Orthorhombic Mn2Zn3Al3 from first principles

This crystal was derived from Hf2Zn3Al3 (Pmmm) by replacing Hf by Mn.

r2SCAN: meta-GGA DFT (VASP), gave the structure
PBEsol: plane-wave DFT (VASP), relaxed for itself
PBEsol+SOC: plane-wave DFT (VASP), at the r2SCAN geometry

Computing times, on virtual CPUs of a shared Intel Xeon server
Method | k-points | One run
r2SCAN (VASP) | 9×9×4 | not given
r2SCAN (GPAW) | 9×9×4 | 2.9 min on 8 CPUs
PBEsol (VASP) | 9×9×4 | not given
PBEsol+SOC (VASP) | 9×9×4 | not given
MS-B86bl (VASP) | 9×9×4 | not given
One run is the wall time to compute the 8-atom cell from scratch, at fixed geometry with those k-points, plus any analysis of its bands, orbitals and charges, which differs between methods.

r2SCAN tends to overstate a metal's moments. The formation energy's elemental references include antiferromagnetic fcc Mn. The density of states is a broadened average over interpolated bands, and can be 20% or more from the value at the Fermi level itself. Bulk Mn2Zn3Al3 was computed with parallel spins. At its relaxed geometry under PBEsol, the lower of two antiparallel starts ends about 20 meV per magnetic atom higher, and no other order was tried. That test may not hold for r2SCAN, which finds much larger moments.

Property | Method and value
Formation energy (eV/atom) | r2SCAN gives −0.191, PBEsol gives −0.135
Spin moment per atom (μB) | r2SCAN gives 0.72, PBEsol gives 0.59, PBEsol+SOC gives 0.61
Volume per atom (Å³) | r2SCAN gives 13.92, PBEsol gives 13.40
Density of states at E_F (states/eV per atom) | r2SCAN gives 0.30, PBEsol gives 0.34, PBEsol+SOC gives 0.36

It has no band gap in r2SCAN, and the states at the Fermi level are mainly Mn d.

At 0 K, the machine-learned potential PET-OMat-S finds no imaginary vibration in a supercell of 32 atoms.

The crystal is orthorhombic (Pmmm). Its primitive cell in POSCAR format:
Mn2Zn3Al3
1.0
3.8285 0 0
0 0 -3.8662
0 7.5234 0
Al Zn Mn
3 3 2
Direct
0.5 0 0
0.5 0 0.5
0 0.5 0.5
0 0.5 0
0.5 0.5 0.2477
0.5 0.5 0.7523
0 0 0.2536
0 0 0.7464